Relaxed structures: Pt5Se7Te3

One point defect at a time was put into Pt5Se7Te3: Te-on-Se antisite (site 3 of 7); Se interstitial. The perfect cell has 45 atoms. Its lattice was held, and the atoms relaxed.

Pt5Se7Te3 (Cm), relaxed in rVV10:
{"group": "Cm", "cell": {"a": 12.419, "b": 3.925, "c": 14.553, "beta": 102.18}, "sites": [["Pt", "2a", 0.0039, 0, 0.9944], ["Pt", "2a", 0.1044, 0.5, 0.8006], ["Pt", "2a", 0.2009, 0, 0.6076], ["Pt", "2a", 0.2994, 0.5, 0.404], ["Pt", "2a", 0.4007, 0, 0.1984], ["Se", "2a", 0.0354, 0, 0.6877], ["Se", "2a", 0.0668, 0.5, 0.1113], ["Se", "2a", 0.1724, 0, 0.9139], ["Se", "2a", 0.2726, 0.5, 0.7227], ["Se", "2a", 0.3655, 0, 0.5225], ["Se", "2a", 0.4382, 0, 0.8798], ["Se", "2a", 0.4664, 0.5, 0.317], ["Te", "2a", 0.1224, 0.5, 0.4854], ["Te", "2a", 0.2244, 0, 0.2804], ["Te", "2a", 0.3265, 0.5, 0.0743]]}

A neutral Te-on-Se antisite (site 3 of 7) in Pt5Se7Te3 (Cm), 45-atom cell, relaxed in r2SCAN+D3(BJ):
45
Lattice="6.1044 -5.7551 -0.4158 -6.1044 -5.7551 0.4158 1.9232 0 -14.1153" pbc="T T T"
Pt 7.962 -5.755 -14.462
Pt 1.862 -7.67 -14.06
Pt 1.862 -3.841 -14.06
Se 5.755 -5.755 -13.182
Se -0.34 -7.682 -12.784
Se -0.34 -3.828 -12.784
Se 2.415 -9.583 -12.498
Se 2.458 -5.755 -12.513
Se 2.415 -1.928 -12.498
Pt 0.26 -5.755 -11.266
Pt 0.249 -9.593 -11.227
Pt 0.249 -1.917 -11.227
Se 4.175 -7.65 -10.368
Se 4.175 -3.86 -10.368
Se 6.962 -5.755 -10.104
Te -2.069 -5.755 -10.025
Se 0.849 -7.665 -9.706
Se 0.849 -3.845 -9.706
Pt 4.829 -5.755 -8.796
Pt -1.294 -7.708 -8.388
Pt -1.294 -3.803 -8.388
Se 2.665 -9.573 -7.446
Se 2.675 -5.755 -7.45
Se 2.665 -1.937 -7.446
Te -0.575 -5.755 -6.766
Te -0.539 -9.61 -6.711
Te -0.539 -1.9 -6.711
Pt 3.247 -7.668 -5.838
Pt 3.247 -3.842 -5.838
Pt -2.864 -5.755 -5.437
Se 1.043 -7.673 -4.491
Se 1.043 -3.837 -4.491
Te 3.914 -5.755 -4.163
Se -5.056 -5.755 -4.073
Te -2.191 -7.671 -3.759
Te -2.191 -3.839 -3.759
Pt 1.607 -9.591 -2.879
Pt 1.603 -5.755 -2.879
Pt 1.607 -1.919 -2.879
Se -0.586 -9.593 -1.524
Se -0.592 -5.755 -1.538
Se -0.586 -1.917 -1.524
Te 2.262 -7.671 -1.196
Te 2.262 -3.839 -1.196
Te -3.846 -5.755 -0.777

A neutral Te-on-Se antisite (site 3 of 7) in Pt5Se7Te3 (Cm), 45-atom cell, relaxed in rVV10:
45
Lattice="6.1928 -5.8875 -0.4545 -6.1928 -5.8875 0.4545 2.0203 0 -14.4116" pbc="T T T"
Pt 8.152 -5.887 -14.791
Pt 1.969 -7.844 -14.348
Pt 1.969 -3.931 -14.348
Se 5.903 -5.887 -13.476
Se -0.273 -7.854 -13.037
Se -0.273 -3.92 -13.037
Se 2.533 -9.803 -12.751
Se 2.586 -5.887 -12.763
Se 2.533 -1.972 -12.751
Pt 0.342 -5.887 -11.48
Pt 0.319 -9.813 -11.446
Pt 0.319 -1.962 -11.446
Se 4.275 -7.83 -10.611
Se 4.275 -3.945 -10.611
Se 7.125 -5.887 -10.325
Te -2.043 -5.887 -10.224
Se 0.936 -7.846 -9.883
Se 0.936 -3.929 -9.883
Pt 4.93 -5.887 -9.004
Pt -1.271 -7.884 -8.552
Pt -1.271 -3.891 -8.552
Se 2.717 -9.795 -7.629
Se 2.719 -5.887 -7.634
Se 2.717 -1.98 -7.629
Te -0.544 -5.887 -6.892
Te -0.516 -9.833 -6.843
Te -0.516 -1.941 -6.843
Pt 3.306 -7.844 -5.985
Pt 3.306 -3.931 -5.985
Pt -2.89 -5.887 -5.544
Se 1.059 -7.85 -4.596
Se 1.059 -3.925 -4.596
Te 3.988 -5.887 -4.274
Se -5.128 -5.887 -4.14
Te -2.205 -7.849 -3.83
Te -2.205 -3.926 -3.83
Pt 1.637 -9.812 -2.95
Pt 1.634 -5.887 -2.95
Pt 1.637 -1.963 -2.95
Se -0.598 -9.812 -1.554
Se -0.602 -5.887 -1.567
Se -0.598 -1.963 -1.554
Te 2.31 -7.848 -1.233
Te 2.31 -3.927 -1.233
Te -3.889 -5.887 -0.776

A neutral Se interstitial in Pt5Se7Te3 (Cm), 45-atom cell, relaxed in r2SCAN+D3(BJ):
46
Lattice="6.1044 -5.7551 -0.4158 -6.1044 -5.7551 0.4158 1.9232 0 -14.1153" pbc="T T T"
Pt 1.982 -7.612 -13.974
Pt 1.898 -3.92 -13.9
Pt 1.998 -0.245 -13.804
Se 5.855 -5.882 -13.005
Se -0.259 -7.728 -12.745
Se -0.338 -3.891 -12.669
Se 2.498 -9.633 -12.465
Se 2.496 -5.8 -12.331
Se 2.581 -2.11 -12.259
Pt 0.326 -9.643 -11.183
Pt 0.278 -5.819 -11.17
Pt 0.328 -2.016 -11.095
Se 4.202 -7.717 -10.372
Se 4.217 -3.892 -10.383
Se -1.933 -5.794 -9.981
Se 7.015 -5.793 -10.029
Se 0.879 -7.718 -9.654
Se 0.89 -3.935 -9.607
Pt 4.82 -5.795 -8.821
Pt -1.314 -7.703 -8.426
Pt -1.309 -3.883 -8.415
Se 2.564 -9.596 -7.618
Se 2.6 -5.788 -7.575
Se 2.567 -1.909 -7.594
Te -0.635 -9.609 -6.759
Te -0.656 -5.792 -6.757
Te -0.608 -1.965 -6.753
Pt 3.138 -7.705 -5.99
Pt 3.089 -3.828 -5.991
Pt -3.032 -5.731 -5.575
Se 1.011 -7.661 -4.571
Se 0.921 -3.822 -4.547
Te 3.753 -5.766 -4.39
Se -5.164 -5.68 -4.091
Te -2.396 -7.612 -3.946
Te -2.215 -3.866 -3.893
Pt 1.674 -9.509 -2.925
Pt 1.526 -5.73 -2.928
Pt 1.504 -1.889 -2.914
Se -0.463 -8.84 -1.895
Se 4.737 -5.052 -1.695
Se -0.592 -5.716 -1.441
Se -0.535 -2.083 -1.391
Te 2.378 -7.585 -1.203
Te 2.158 -3.792 -1.22
Te -3.848 -5.74 -0.792

A neutral Se interstitial in Pt5Se7Te3 (Cm), 45-atom cell, relaxed in rVV10:
46
Lattice="6.1928 -5.8875 -0.4545 -6.1928 -5.8875 0.4545 2.0203 0 -14.4116" pbc="T T T"
Pt 2.083 -7.784 -14.263
Pt 1.993 -4.01 -14.189
Pt 2.103 -0.246 -14.092
Se 5.991 -6.015 -13.297
Se -0.204 -7.906 -13.004
Se -0.288 -3.985 -12.927
Se 2.617 -9.851 -12.717
Se 2.608 -5.93 -12.587
Se 2.689 -2.155 -12.517
Pt 0.392 -9.863 -11.406
Pt 0.343 -5.952 -11.392
Pt 0.388 -2.062 -11.321
Se 4.298 -7.896 -10.613
Se 4.32 -3.979 -10.621
Se 7.177 -5.925 -10.255
Se -1.92 -5.928 -10.181
Se 0.957 -7.896 -9.841
Se 0.965 -4.019 -9.796
Pt 4.926 -5.929 -9.026
Pt -1.289 -7.88 -8.589
Pt -1.291 -3.972 -8.582
Se 2.624 -9.823 -7.79
Se 2.655 -5.921 -7.753
Se 2.63 -1.956 -7.769
Te -0.603 -9.832 -6.889
Te -0.618 -5.923 -6.889
Te -0.581 -2.01 -6.885
Pt 3.207 -7.886 -6.131
Pt 3.162 -3.918 -6.13
Pt -3.043 -5.865 -5.674
Se 1.031 -7.835 -4.68
Se 0.948 -3.913 -4.647
Te 3.841 -5.903 -4.504
Se -5.226 -5.817 -4.158
Te -2.403 -7.79 -4.012
Te -2.223 -3.954 -3.954
Pt 1.708 -9.73 -2.994
Pt 1.562 -5.863 -2.996
Pt 1.542 -1.934 -2.982
Se -0.465 -9.033 -1.938
Se 4.799 -5.166 -1.751
Se -0.611 -5.844 -1.477
Se -0.55 -2.137 -1.43
Te 2.427 -7.763 -1.234
Te 2.2 -3.876 -1.246
Te -3.887 -5.873 -0.787
